Relaxed structures: Si5C3

In Si5C3 at 3 GPa, every Si atom was replaced by Ge or Sn. Each began in the structure of Si5C3, and the atoms and the lattice relaxed at 3 GPa within its symmetry.

Ge5C3 (Pm), at 3 GPa, relaxed in r2SCAN (VASP):
{"group": "Pm", "cell": {"a": 5.032, "b": 2.769, "c": 7.914, "beta": 101.37}, "sites": [["C", "1a", 0.8111, 0, 0.1499], ["C", "1b", 0.2305, 0.5, 0.1347], ["C", "1b", 0.9676, 0.5, 0.1932], ["Ge", "1a", 0.4682, 0, 0.2289], ["Ge", "1a", 0.5926, 0, 0.5446], ["Ge", "1a", 0.6801, 0, 0.8803], ["Ge", "1b", 0.0651, 0.5, 0.4981], ["Ge", "1b", 0.1848, 0.5, 0.8704]]}

Ge5C3 (Pm), at 3 GPa, relaxed in PBEsol (VASP):
{"group": "Pm", "cell": {"a": 5.019, "b": 2.75, "c": 7.905, "beta": 101.4}, "sites": [["C", "1a", 0.8128, 0, 0.1516], ["C", "1b", 0.2288, 0.5, 0.133], ["C", "1b", 0.9662, 0.5, 0.1904], ["Ge", "1a", 0.4692, 0, 0.2302], ["Ge", "1a", 0.5945, 0, 0.5472], ["Ge", "1a", 0.6775, 0, 0.8817], ["Ge", "1b", 0.069, 0.5, 0.4982], ["Ge", "1b", 0.1821, 0.5, 0.8676]]}

Sn5C3 (Pm), at 3 GPa, relaxed in r2SCAN (VASP):
{"group": "Pm", "cell": {"a": 5.603, "b": 2.894, "c": 9.364, "beta": 101.11}, "sites": [["C", "1a", 0.8317, 0, 0.1386], ["C", "1b", 0.2077, 0.5, 0.1241], ["C", "1b", 0.9686, 0.5, 0.1525], ["Sn", "1a", 0.491, 0, 0.236], ["Sn", "1a", 0.5735, 0, 0.5548], ["Sn", "1a", 0.6786, 0, 0.8853], ["Sn", "1b", 0.0683, 0.5, 0.538], ["Sn", "1b", 0.1806, 0.5, 0.8707]]}

Sn5C3 (Pm), at 3 GPa, relaxed in PBEsol (VASP):
{"group": "Pm", "cell": {"a": 5.57, "b": 2.883, "c": 9.124, "beta": 101.28}, "sites": [["C", "1a", 0.8396, 0, 0.1474], ["C", "1b", 0.2105, 0.5, 0.1236], ["C", "1b", 0.9738, 0.5, 0.162], ["Sn", "1a", 0.4915, 0, 0.2376], ["Sn", "1a", 0.5729, 0, 0.5605], ["Sn", "1a", 0.6775, 0, 0.8915], ["Sn", "1b", 0.0602, 0.5, 0.5139], ["Sn", "1b", 0.1739, 0.5, 0.8635]]}
